Relaxed structures: LiC

In strained LiC, one Li atom in 32 was replaced by Mg or Ca. All runs used one cell of 64 atoms, in which the atoms and the lattice normal to the strained plane relaxed.

LiC (Immm), under -1% of biaxial strain in the (001) plane, relaxed in PBE:
{"group": "Immm", "cell": {"a": 3.592, "b": 4.782, "c": 5.387}, "sites": [["C", "4g", 0, 0.1314, 0], ["Li", "4j", 0, 0.5, 0.2381]]}

Mg substituting for Li in LiC (Immm), under -1% of biaxial strain in the (001) plane, 1 in 32, relaxed in PBE:
{"group": "Imm2", "cell": {"a": 9.564, "b": 14.369, "c": 10.833}, "sites": [["C", "4c", 0.1834, 0, 0.2547], ["C", "4c", 0.1841, 0.5, 0.2504], ["C", "4c", 0.1843, 0, 0.751], ["C", "4c", 0.1852, 0.5, 0.7467], ["C", "8e", 0.0658, 0.3748, 0.9996], ["C", "8e", 0.0658, 0.125, 0.0005], ["C", "8e", 0.0659, 0.3745, 0.4999], ["C", "8e", 0.0663, 0.1242, 0.4993], ["C", "8e", 0.1841, 0.2501, 0.2501], ["C", "8e", 0.1842, 0.2493, 0.7492], ["Li", "2a", 0, 0, 0.1215], ["Li", "2a", 0, 0, 0.6392], ["Li", "2a", 0, 0, 0.8697], ["Li", "2b", 0, 0.5, 0.1318], ["Li", "2b", 0, 0.5, 0.3697], ["Li", "2b", 0, 0.5, 0.6281], ["Li", "2b", 0, 0.5, 0.8678], ["Li", "4d", 0, 0.2489, 0.8679], ["Li", "4d", 0, 0.2504, 0.1314], ["Li", "4d", 0, 0.2509, 0.6305], ["Li", "4d", 0, 0.2531, 0.3685], ["Li", "8e", 0.2464, 0.3707, 0.8815], ["Li", "8e", 0.2488, 0.3755, 0.1199], ["Li", "8e", 0.2488, 0.3731, 0.6177], ["Li", "8e", 0.2495, 0.3754, 0.3812], ["Mg", "2a", 0, 0, 0.3745]]}

Ca substituting for Li in LiC (Immm), under -1% of biaxial strain in the (001) plane, 1 in 32, relaxed in PBE:
{"group": "Imm2", "cell": {"a": 9.564, "b": 14.369, "c": 10.97}, "sites": [["C", "4c", 0.184, 0.5, 0.2521], ["C", "4c", 0.1846, 0, 0.7499], ["C", "4c", 0.1854, 0.5, 0.7595], ["C", "4c", 0.1905, 0, 0.2207], ["C", "8e", 0.0658, 0.3735, 0.0049], ["C", "8e", 0.0658, 0.1274, 0.9938], ["C", "8e", 0.0658, 0.3757, 0.501], ["C", "8e", 0.0664, 0.1307, 0.5052], ["C", "8e", 0.1835, 0.2489, 0.2519], ["C", "8e", 0.1849, 0.2509, 0.7507], ["Ca", "2a", 0, 0, 0.3637], ["Li", "2a", 0, 0, 0.1041], ["Li", "2a", 0, 0, 0.6374], ["Li", "2a", 0, 0, 0.8653], ["Li", "2b", 0, 0.5, 0.1337], ["Li", "2b", 0, 0.5, 0.371], ["Li", "2b", 0, 0.5, 0.6322], ["Li", "2b", 0, 0.5, 0.8756], ["Li", "4d", 0, 0.2497, 0.8685], ["Li", "4d", 0, 0.2499, 0.1318], ["Li", "4d", 0, 0.2528, 0.6325], ["Li", "4d", 0, 0.2543, 0.3712], ["Li", "8e", 0.242, 0.3665, 0.8871], ["Li", "8e", 0.2481, 0.1283, 0.1142], ["Li", "8e", 0.2487, 0.3753, 0.3807], ["Li", "8e", 0.2492, 0.3745, 0.1216]]}
